Relaxed structures: In4Al3As2Sb5

A uniaxial stress strained In4Al3As2Sb5 along [0001]. Positive strain is tensile. Indices refer to the conventional cell of the ordered crystal (R3m). The atoms and the rest of the lattice relaxed, so that the only stress is the imposed one.

In4Al3As2Sb5 (R3m), relaxed in BEEF-vdW (VASP):
{"group": "R3m", "cell": {"a": 4.497, "c": 77.407}, "sites": [["Al", "3a", 0, 0, 0.1406], ["Al", "3a", 0, 0, 0.433], ["Al", "3a", 0, 0, 0.8536], ["As", "3a", 0, 0, 0.1083], ["As", "3a", 0, 0, 0.9646], ["In", "3a", 0, 0, 0.2868], ["In", "3a", 0, 0, 0.5686], ["In", "3a", 0, 0, 0.7173], ["In", "3a", 0, 0, 0.9994], ["Sb", "3a", 0, 0, 0.2495], ["Sb", "3a", 0, 0, 0.3981], ["Sb", "3a", 0, 0, 0.5314], ["Sb", "3a", 0, 0, 0.6802], ["Sb", "3a", 0, 0, 0.8186]]}

In4Al3As2Sb5 (R3m), relaxed in HISS (our DFT code):
{"group": "R3m", "cell": {"a": 4.396, "c": 75.595}, "sites": [["Al", "3a", 0, 0, 0.1406], ["Al", "3a", 0, 0, 0.4323], ["Al", "3a", 0, 0, 0.8541], ["As", "3a", 0, 0, 0.108], ["As", "3a", 0, 0, 0.9646], ["In", "3a", 0, 0, 0.287], ["In", "3a", 0, 0, 0.5692], ["In", "3a", 0, 0, 0.7168], ["In", "3a", 0, 0, 0.9993], ["Sb", "3a", 0, 0, 0.2498], ["Sb", "3a", 0, 0, 0.3974], ["Sb", "3a", 0, 0, 0.5321], ["Sb", "3a", 0, 0, 0.6799], ["Sb", "3a", 0, 0, 0.8188]]}

In4Al3As2Sb5 (R3m), +1% uniaxial strain along [0001], relaxed in r2SCAN (our DFT code):
{"group": "R3m", "cell": {"a": 4.416, "c": 76.866}, "sites": [["Al", "3a", 0, 0, 0.1462], ["Al", "3a", 0, 0, 0.5674], ["Al", "3a", 0, 0, 0.8595], ["As", "3a", 0, 0, 0.0353], ["As", "3a", 0, 0, 0.8918], ["In", "3a", 0, 0, 0.0008], ["In", "3a", 0, 0, 0.2831], ["In", "3a", 0, 0, 0.4311], ["In", "3a", 0, 0, 0.7131], ["Sb", "3a", 0, 0, 0.1812], ["Sb", "3a", 0, 0, 0.3199], ["Sb", "3a", 0, 0, 0.4681], ["Sb", "3a", 0, 0, 0.6022], ["Sb", "3a", 0, 0, 0.7502]]}

In4Al3As2Sb5 (R3m), +1% uniaxial strain along [0001], relaxed in PBEsol (our DFT code):
{"group": "R3m", "cell": {"a": 4.398, "c": 76.504}, "sites": [["Al", "3a", 0, 0, 0.1405], ["Al", "3a", 0, 0, 0.4327], ["Al", "3a", 0, 0, 0.8538], ["As", "3a", 0, 0, 0.1081], ["As", "3a", 0, 0, 0.9646], ["In", "3a", 0, 0, 0.2869], ["In", "3a", 0, 0, 0.5689], ["In", "3a", 0, 0, 0.7169], ["In", "3a", 0, 0, 0.9991], ["Sb", "3a", 0, 0, 0.2498], ["Sb", "3a", 0, 0, 0.3978], ["Sb", "3a", 0, 0, 0.5319], ["Sb", "3a", 0, 0, 0.6801], ["Sb", "3a", 0, 0, 0.8188]]}

In4Al3As2Sb5 (R3m), +1% uniaxial strain along [0001], relaxed in HISS (our DFT code):
{"group": "R3m", "cell": {"a": 4.386, "c": 76.347}, "sites": [["Al", "3a", 0, 0, 0.146], ["Al", "3a", 0, 0, 0.5677], ["Al", "3a", 0, 0, 0.8594], ["As", "3a", 0, 0, 0.0353], ["As", "3a", 0, 0, 0.8919], ["In", "3a", 0, 0, 0.0007], ["In", "3a", 0, 0, 0.2833], ["In", "3a", 0, 0, 0.4309], ["In", "3a", 0, 0, 0.7131], ["Sb", "3a", 0, 0, 0.1811], ["Sb", "3a", 0, 0, 0.32], ["Sb", "3a", 0, 0, 0.4678], ["Sb", "3a", 0, 0, 0.6026], ["Sb", "3a", 0, 0, 0.7501]]}

In4Al3As2Sb5 (R3m), +1% uniaxial strain along [0001], relaxed in HSE06 (our DFT code):
{"group": "R3m", "cell": {"a": 4.411, "c": 76.76}, "sites": [["Al", "3a", 0, 0, 0.1461], ["Al", "3a", 0, 0, 0.5676], ["Al", "3a", 0, 0, 0.8594], ["As", "3a", 0, 0, 0.0353], ["As", "3a", 0, 0, 0.8918], ["In", "3a", 0, 0, 0.0007], ["In", "3a", 0, 0, 0.2832], ["In", "3a", 0, 0, 0.431], ["In", "3a", 0, 0, 0.7132], ["Sb", "3a", 0, 0, 0.1811], ["Sb", "3a", 0, 0, 0.3199], ["Sb", "3a", 0, 0, 0.468], ["Sb", "3a", 0, 0, 0.6024], ["Sb", "3a", 0, 0, 0.7502]]}

In4Al3As2Sb5 (R3m), +2% uniaxial strain along [0001], relaxed in r2SCAN (our DFT code):
{"group": "R3m", "cell": {"a": 4.407, "c": 77.627}, "sites": [["Al", "3a", 0, 0, 0.1463], ["Al", "3a", 0, 0, 0.5675], ["Al", "3a", 0, 0, 0.8596], ["As", "3a", 0, 0, 0.0352], ["As", "3a", 0, 0, 0.8917], ["In", "3a", 0, 0, 0.0009], ["In", "3a", 0, 0, 0.2832], ["In", "3a", 0, 0, 0.4312], ["In", "3a", 0, 0, 0.7132], ["Sb", "3a", 0, 0, 0.1811], ["Sb", "3a", 0, 0, 0.3198], ["Sb", "3a", 0, 0, 0.468], ["Sb", "3a", 0, 0, 0.6021], ["Sb", "3a", 0, 0, 0.7501]]}

In4Al3As2Sb5 (R3m), +2% uniaxial strain along [0001], relaxed in PBEsol (our DFT code):
{"group": "R3m", "cell": {"a": 4.388, "c": 77.261}, "sites": [["Al", "3a", 0, 0, 0.1404], ["Al", "3a", 0, 0, 0.4326], ["Al", "3a", 0, 0, 0.8538], ["As", "3a", 0, 0, 0.1082], ["As", "3a", 0, 0, 0.9647], ["In", "3a", 0, 0, 0.2868], ["In", "3a", 0, 0, 0.5688], ["In", "3a", 0, 0, 0.7168], ["In", "3a", 0, 0, 0.999], ["Sb", "3a", 0, 0, 0.2499], ["Sb", "3a", 0, 0, 0.3979], ["Sb", "3a", 0, 0, 0.532], ["Sb", "3a", 0, 0, 0.6802], ["Sb", "3a", 0, 0, 0.8189]]}

In4Al3As2Sb5 (R3m), +2% uniaxial strain along [0001], relaxed in HISS (our DFT code):
{"group": "R3m", "cell": {"a": 4.378, "c": 77.103}, "sites": [["Al", "3a", 0, 0, 0.1461], ["Al", "3a", 0, 0, 0.5678], ["Al", "3a", 0, 0, 0.8595], ["As", "3a", 0, 0, 0.0352], ["As", "3a", 0, 0, 0.8918], ["In", "3a", 0, 0, 0.0008], ["In", "3a", 0, 0, 0.2834], ["In", "3a", 0, 0, 0.431], ["In", "3a", 0, 0, 0.7132], ["Sb", "3a", 0, 0, 0.181], ["Sb", "3a", 0, 0, 0.32], ["Sb", "3a", 0, 0, 0.4677], ["Sb", "3a", 0, 0, 0.6025], ["Sb", "3a", 0, 0, 0.75]]}

In4Al3As2Sb5 (R3m), +2% uniaxial strain along [0001], relaxed in HSE06 (our DFT code):
{"group": "R3m", "cell": {"a": 4.402, "c": 77.52}, "sites": [["Al", "3a", 0, 0, 0.1462], ["Al", "3a", 0, 0, 0.5676], ["Al", "3a", 0, 0, 0.8595], ["As", "3a", 0, 0, 0.0352], ["As", "3a", 0, 0, 0.8917], ["In", "3a", 0, 0, 0.0008], ["In", "3a", 0, 0, 0.2832], ["In", "3a", 0, 0, 0.4311], ["In", "3a", 0, 0, 0.7133], ["Sb", "3a", 0, 0, 0.1811], ["Sb", "3a", 0, 0, 0.3199], ["Sb", "3a", 0, 0, 0.468], ["Sb", "3a", 0, 0, 0.6023], ["Sb", "3a", 0, 0, 0.7501]]}

In4Al3As2Sb5 (R3m), +3% uniaxial strain along [0001], relaxed in r2SCAN (our DFT code):
{"group": "R3m", "cell": {"a": 4.398, "c": 78.388}, "sites": [["Al", "3a", 0, 0, 0.1464], ["Al", "3a", 0, 0, 0.5675], ["Al", "3a", 0, 0, 0.8596], ["As", "3a", 0, 0, 0.0351], ["As", "3a", 0, 0, 0.8916], ["In", "3a", 0, 0, 0.001], ["In", "3a", 0, 0, 0.2833], ["In", "3a", 0, 0, 0.4313], ["In", "3a", 0, 0, 0.7133], ["Sb", "3a", 0, 0, 0.1811], ["Sb", "3a", 0, 0, 0.3197], ["Sb", "3a", 0, 0, 0.468], ["Sb", "3a", 0, 0, 0.6021], ["Sb", "3a", 0, 0, 0.7501]]}

In4Al3As2Sb5 (R3m), +3% uniaxial strain along [0001], relaxed in PBEsol (our DFT code):
{"group": "R3m", "cell": {"a": 4.379, "c": 78.019}, "sites": [["Al", "3a", 0, 0, 0.1404], ["Al", "3a", 0, 0, 0.4326], ["Al", "3a", 0, 0, 0.8537], ["As", "3a", 0, 0, 0.1083], ["As", "3a", 0, 0, 0.9648], ["In", "3a", 0, 0, 0.2867], ["In", "3a", 0, 0, 0.5687], ["In", "3a", 0, 0, 0.7167], ["In", "3a", 0, 0, 0.9989], ["Sb", "3a", 0, 0, 0.25], ["Sb", "3a", 0, 0, 0.3979], ["Sb", "3a", 0, 0, 0.5321], ["Sb", "3a", 0, 0, 0.6803], ["Sb", "3a", 0, 0, 0.8189]]}

In4Al3As2Sb5 (R3m), +3% uniaxial strain along [0001], relaxed in BEEF-vdW (VASP):
{"group": "R3m", "cell": {"a": 4.47, "c": 79.73}, "sites": [["Al", "3a", 0, 0, 0.1467], ["Al", "3a", 0, 0, 0.5672], ["Al", "3a", 0, 0, 0.8596], ["As", "3a", 0, 0, 0.0351], ["As", "3a", 0, 0, 0.8914], ["In", "3a", 0, 0, 0.0009], ["In", "3a", 0, 0, 0.2829], ["In", "3a", 0, 0, 0.4317], ["In", "3a", 0, 0, 0.7134], ["Sb", "3a", 0, 0, 0.1812], ["Sb", "3a", 0, 0, 0.3195], ["Sb", "3a", 0, 0, 0.4685], ["Sb", "3a", 0, 0, 0.6016], ["Sb", "3a", 0, 0, 0.7503]]}

In4Al3As2Sb5 (R3m), +3% uniaxial strain along [0001], relaxed in HISS (our DFT code):
{"group": "R3m", "cell": {"a": 4.369, "c": 77.859}, "sites": [["Al", "3a", 0, 0, 0.1462], ["Al", "3a", 0, 0, 0.5679], ["Al", "3a", 0, 0, 0.8596], ["As", "3a", 0, 0, 0.0351], ["As", "3a", 0, 0, 0.8917], ["In", "3a", 0, 0, 0.0009], ["In", "3a", 0, 0, 0.2835], ["In", "3a", 0, 0, 0.431], ["In", "3a", 0, 0, 0.7133], ["Sb", "3a", 0, 0, 0.1809], ["Sb", "3a", 0, 0, 0.3199], ["Sb", "3a", 0, 0, 0.4677], ["Sb", "3a", 0, 0, 0.6024], ["Sb", "3a", 0, 0, 0.75]]}

In4Al3As2Sb5 (R3m), +3% uniaxial strain along [0001], relaxed in HSE06 (our DFT code):
{"group": "R3m", "cell": {"a": 4.394, "c": 78.28}, "sites": [["Al", "3a", 0, 0, 0.1463], ["Al", "3a", 0, 0, 0.5677], ["Al", "3a", 0, 0, 0.8596], ["As", "3a", 0, 0, 0.0351], ["As", "3a", 0, 0, 0.8916], ["In", "3a", 0, 0, 0.0009], ["In", "3a", 0, 0, 0.2833], ["In", "3a", 0, 0, 0.4312], ["In", "3a", 0, 0, 0.7133], ["Sb", "3a", 0, 0, 0.181], ["Sb", "3a", 0, 0, 0.3198], ["Sb", "3a", 0, 0, 0.4679], ["Sb", "3a", 0, 0, 0.6022], ["Sb", "3a", 0, 0, 0.7501]]}

In4Al3As2Sb5 (R3m), +3% uniaxial strain along [0001], other dimensions held, relaxed in r2SCAN (our DFT code):
{"group": "R3m", "cell": {"a": 4.426, "c": 78.388}, "sites": [["Al", "3a", 0, 0, 0.1404], ["Al", "3a", 0, 0, 0.4325], ["Al", "3a", 0, 0, 0.8537], ["As", "3a", 0, 0, 0.1084], ["As", "3a", 0, 0, 0.9648], ["In", "3a", 0, 0, 0.2868], ["In", "3a", 0, 0, 0.5688], ["In", "3a", 0, 0, 0.7168], ["In", "3a", 0, 0, 0.9991], ["Sb", "3a", 0, 0, 0.2499], ["Sb", "3a", 0, 0, 0.3979], ["Sb", "3a", 0, 0, 0.532], ["Sb", "3a", 0, 0, 0.6802], ["Sb", "3a", 0, 0, 0.8189]]}

In4Al3As2Sb5 (R3m), +3% uniaxial strain along [0001], other dimensions held, relaxed in PBEsol (our DFT code):
{"group": "R3m", "cell": {"a": 4.408, "c": 78.019}, "sites": [["Al", "3a", 0, 0, 0.1404], ["Al", "3a", 0, 0, 0.4326], ["Al", "3a", 0, 0, 0.8537], ["As", "3a", 0, 0, 0.1082], ["As", "3a", 0, 0, 0.9648], ["In", "3a", 0, 0, 0.2868], ["In", "3a", 0, 0, 0.5688], ["In", "3a", 0, 0, 0.7167], ["In", "3a", 0, 0, 0.999], ["Sb", "3a", 0, 0, 0.2499], ["Sb", "3a", 0, 0, 0.3978], ["Sb", "3a", 0, 0, 0.5321], ["Sb", "3a", 0, 0, 0.6802], ["Sb", "3a", 0, 0, 0.8189]]}

In4Al3As2Sb5 (R3m), +3% uniaxial strain along [0001], other dimensions held, relaxed in HISS (our DFT code):
{"group": "R3m", "cell": {"a": 4.396, "c": 77.859}, "sites": [["Al", "3a", 0, 0, 0.1405], ["Al", "3a", 0, 0, 0.4321], ["Al", "3a", 0, 0, 0.8539], ["As", "3a", 0, 0, 0.1083], ["As", "3a", 0, 0, 0.9649], ["In", "3a", 0, 0, 0.2868], ["In", "3a", 0, 0, 0.569], ["In", "3a", 0, 0, 0.7166], ["In", "3a", 0, 0, 0.9992], ["Sb", "3a", 0, 0, 0.25], ["Sb", "3a", 0, 0, 0.3975], ["Sb", "3a", 0, 0, 0.5323], ["Sb", "3a", 0, 0, 0.68], ["Sb", "3a", 0, 0, 0.819]]}

In4Al3As2Sb5 (R3m), +3% uniaxial strain along [0001], other dimensions held, relaxed in HSE06 (our DFT code):
{"group": "R3m", "cell": {"a": 4.421, "c": 78.28}, "sites": [["Al", "3a", 0, 0, 0.1463], ["Al", "3a", 0, 0, 0.5677], ["Al", "3a", 0, 0, 0.8595], ["As", "3a", 0, 0, 0.0351], ["As", "3a", 0, 0, 0.8916], ["In", "3a", 0, 0, 0.0008], ["In", "3a", 0, 0, 0.2832], ["In", "3a", 0, 0, 0.4311], ["In", "3a", 0, 0, 0.7133], ["Sb", "3a", 0, 0, 0.1811], ["Sb", "3a", 0, 0, 0.3198], ["Sb", "3a", 0, 0, 0.4679], ["Sb", "3a", 0, 0, 0.6023], ["Sb", "3a", 0, 0, 0.7501]]}
